Relaxed structures: W2C

In W2C, one C atom in 8 was replaced by Si or P. All runs used one cell of 24 atoms, in which the atoms and the lattice relaxed.

W2C (Pbcn), relaxed in r2SCAN:
{"group": "Pbcn", "cell": {"a": 4.721, "b": 6.077, "c": 5.203}, "sites": [["C", "4c", 0, 0.3789, 0.25], ["W", "8d", 0.244, 0.1233, 0.0806]]}

W2C (Pbcn), relaxed in HISS:
{"group": "Pbcn", "cell": {"a": 4.679, "b": 6.044, "c": 5.167}, "sites": [["C", "4c", 0, 0.3798, 0.25], ["W", "8d", 0.2461, 0.1248, 0.0808]]}

Si substituting for C in W2C (Pbcn), 1 in 8, relaxed in r2SCAN:
24
Lattice="-4.803 0 -5.3215 4.8038 0 -5.3223 4.8034 -6.0602 -0.0004" pbc="T T T"
W 3.58 -3.809 -8.605
W -0.961 -0.587 -8.319
W 6.009 -5.271 -7.569
W 1.23 -2.328 -7.487
C 0 -3.859 -6.652
Si 4.804 -3.234 -6.653
C -2.34 -0.787 -6.717
C 2.341 -0.787 -6.588
W 8.38 -5.366 -5.763
W -1.229 -2.328 -5.818
W 3.599 -5.271 -5.736
W 3.257 -2.187 -5.224
W -3.563 -0.856 -4.967
W 0.962 -0.587 -4.986
W 1.159 -3.943 -4.924
W 6.028 -3.809 -4.701
C -0.036 -2.268 -4.139
C 2.402 -5.431 -3.992
C 7.205 -5.394 -3.992
C 4.84 -2.268 -3.844
W 3.645 -3.943 -3.059
W -1.239 -0.856 -3.015
W 1.547 -2.187 -2.759
W 6.031 -5.366 -2.221

Si substituting for C in W2C (Pbcn), 1 in 8, relaxed in PBEsol:
24
Lattice="-4.8037 0 -5.2932 4.8005 0 -5.2904 4.8021 -6.0234 0.0014" pbc="T T T"
W 3.571 -3.792 -8.554
W -0.966 -0.591 -8.272
W 6.01 -5.238 -7.526
W 1.224 -2.315 -7.451
C -2.337 -0.775 -6.671
C -0.002 -3.836 -6.615
Si 4.8 -3.21 -6.613
C 2.333 -0.775 -6.559
W -1.228 -2.315 -5.779
W 8.378 -5.333 -5.726
W 3.59 -5.238 -5.701
W 3.24 -2.166 -5.208
W 0.962 -0.591 -4.957
W 1.153 -3.914 -4.892
W -3.571 -0.852 -4.938
W 6.029 -3.792 -4.673
C -0.026 -2.26 -4.102
C 2.4 -5.395 -3.968
C 7.202 -5.37 -3.967
C 4.826 -2.26 -3.835
W 3.646 -3.914 -3.044
W -1.233 -0.852 -3.001
W 1.56 -2.166 -2.729
W 6.026 -5.333 -2.207

Si substituting for C in W2C (Pbcn), 1 in 8, relaxed in HSE06:
24
Lattice="-4.7954 0 -5.2919 4.7935 0 -5.2903 4.7945 -6.0424 0.0008" pbc="T T T"
W 3.57 -3.799 -8.554
W -0.961 -0.585 -8.281
W 5.998 -5.262 -7.528
W 1.213 -2.315 -7.445
C -2.329 -0.782 -6.681
C -0.001 -3.849 -6.614
Si 4.793 -3.228 -6.613
C 2.327 -0.782 -6.547
W -1.216 -2.315 -5.782
W 3.588 -5.262 -5.698
W 8.353 -5.345 -5.733
W 3.245 -2.175 -5.204
W 1.151 -3.932 -4.895
W -3.548 -0.862 -4.94
W 0.958 -0.585 -4.947
W 6.017 -3.799 -4.672
C -0.027 -2.265 -4.108
C 2.397 -5.415 -3.968
C 7.191 -5.371 -3.967
C 4.82 -2.265 -3.828
W 3.642 -3.932 -3.041
W -1.248 -0.862 -2.998
W 1.548 -2.175 -2.732
W 6.029 -5.345 -2.201

Si substituting for C in W2C (Pbcn), 1 in 8, relaxed in HISS:
24
Lattice="-4.7733 0 -5.2751 4.7732 0 -5.2751 4.7733 -6.0268 0" pbc="T T T"
W 3.559 -3.789 -8.528
W -0.956 -0.581 -8.261
W 5.971 -5.248 -7.508
W 1.207 -2.308 -7.423
C -2.313 -0.779 -6.666
C 0 -3.835 -6.594
Si 4.773 -3.218 -6.594
C 2.313 -0.779 -6.522
W -1.207 -2.308 -5.765
W 8.314 -5.328 -5.722
W 3.576 -5.248 -5.68
W 3.234 -2.17 -5.189
W 1.148 -3.926 -4.878
W -3.525 -0.867 -4.926
W 0.956 -0.581 -4.926
W 5.988 -3.789 -4.659
C -0.026 -2.26 -4.097
C 2.387 -5.404 -3.956
C 7.16 -5.351 -3.956
C 4.799 -2.26 -3.816
W 3.625 -3.926 -3.035
W -1.249 -0.867 -2.987
W 1.539 -2.17 -2.723
W 6.006 -5.328 -2.191

P substituting for C in W2C (Pbcn), 1 in 8, relaxed in r2SCAN:
24
Lattice="-4.7446 0 -5.3121 4.7635 0 -5.3291 4.7541 -6.1227 -0.0085" pbc="T T T"
W 3.526 -3.752 -8.604
W -1.13 -0.725 -8.424
W 5.928 -5.509 -7.67
W 1.225 -2.319 -7.541
C 0.012 -3.82 -6.651
P 4.766 -3.78 -6.659
C 2.392 -0.748 -6.659
C -2.368 -0.748 -6.643
W 8.381 -5.403 -5.769
W -1.201 -2.319 -5.76
W 3.604 -5.509 -5.649
W 3.399 -2.266 -5.592
W 1.233 -3.819 -4.913
W -3.602 -0.74 -4.88
W 1.154 -0.725 -4.877
W 6.006 -3.752 -4.714
C 2.384 -5.383 -3.995
C 7.138 -5.371 -4.003
C 0.029 -2.278 -4.037
C 4.739 -2.278 -3.952
W 3.535 -3.819 -3.077
W -1.138 -0.74 -3.092
W 1.369 -2.266 -2.397
W 5.895 -5.403 -2.237

P substituting for C in W2C (Pbcn), 1 in 8, relaxed in PBEsol:
24
Lattice="-4.7407 0 -5.2848 4.7538 0 -5.2967 4.7472 -6.0931 -0.0059" pbc="T T T"
W 3.516 -3.748 -8.549
W -1.131 -0.722 -8.371
W 5.925 -5.473 -7.613
W 1.219 -2.306 -7.5
C 0.008 -3.804 -6.613
P 4.755 -3.753 -6.619
C -2.367 -0.748 -6.609
C 2.383 -0.748 -6.618
W 8.358 -5.368 -5.733
W -1.203 -2.306 -5.727
W 3.586 -5.473 -5.626
W 3.407 -2.238 -5.558
W 1.225 -3.803 -4.883
W -3.591 -0.747 -4.858
W 1.147 -0.722 -4.856
W 5.995 -3.748 -4.69
C 2.379 -5.357 -3.971
C 7.126 -5.355 -3.977
C 0.022 -2.271 -4.017
C 4.735 -2.271 -3.925
W 3.532 -3.803 -3.059
W -1.146 -0.747 -3.072
W 1.35 -2.238 -2.384
W 5.894 -5.368 -2.22

P substituting for C in W2C (Pbcn), 1 in 8, relaxed in HSE06:
24
Lattice="-4.7195 0 -5.2913 4.7449 0 -5.3142 4.7322 -6.1043 -0.0114" pbc="T T T"
W 3.522 -3.744 -8.585
W -1.126 -0.727 -8.396
W 5.91 -5.486 -7.655
W 1.212 -2.307 -7.518
C 0.016 -3.808 -6.628
P 4.748 -3.771 -6.64
C -2.348 -0.744 -6.616
C 2.38 -0.744 -6.641
W 8.339 -5.382 -5.757
W -1.181 -2.307 -5.739
W 3.586 -5.486 -5.624
W 3.391 -2.255 -5.582
W 1.226 -3.812 -4.895
W -3.579 -0.746 -4.863
W 1.158 -0.727 -4.861
W 5.974 -3.744 -4.695
C 2.376 -5.372 -3.983
C 7.108 -5.353 -3.994
C 0.039 -2.272 -4.022
C 4.713 -2.272 -3.943
W 3.525 -3.812 -3.071
W -1.134 -0.746 -3.08
W 1.36 -2.255 -2.384
W 5.877 -5.382 -2.231

P substituting for C in W2C (Pbcn), 1 in 8, relaxed in HISS:
24
Lattice="-4.6957 0 -5.2724 4.7262 0 -5.2999 4.7109 -6.0862 -0.0138" pbc="T T T"
W 3.509 -3.727 -8.559
W -1.124 -0.731 -8.37
W 5.892 -5.466 -7.636
W 1.208 -2.298 -7.494
C 0.019 -3.795 -6.608
P 4.73 -3.767 -6.621
C -2.336 -0.74 -6.593
C 2.374 -0.74 -6.623
W 8.301 -5.363 -5.745
W -1.17 -2.298 -5.722
W 3.568 -5.466 -5.607
W 3.377 -2.256 -5.57
W 1.225 -3.8 -4.882
W -3.563 -0.742 -4.844
W 1.162 -0.731 -4.846
W 5.951 -3.727 -4.684
C 2.367 -5.357 -3.972
C 7.078 -5.336 -3.985
C 0.043 -2.266 -4.008
C 4.691 -2.266 -3.935
W 3.508 -3.8 -3.061
W -1.125 -0.742 -3.071
W 1.357 -2.256 -2.373
W 5.854 -5.363 -2.225
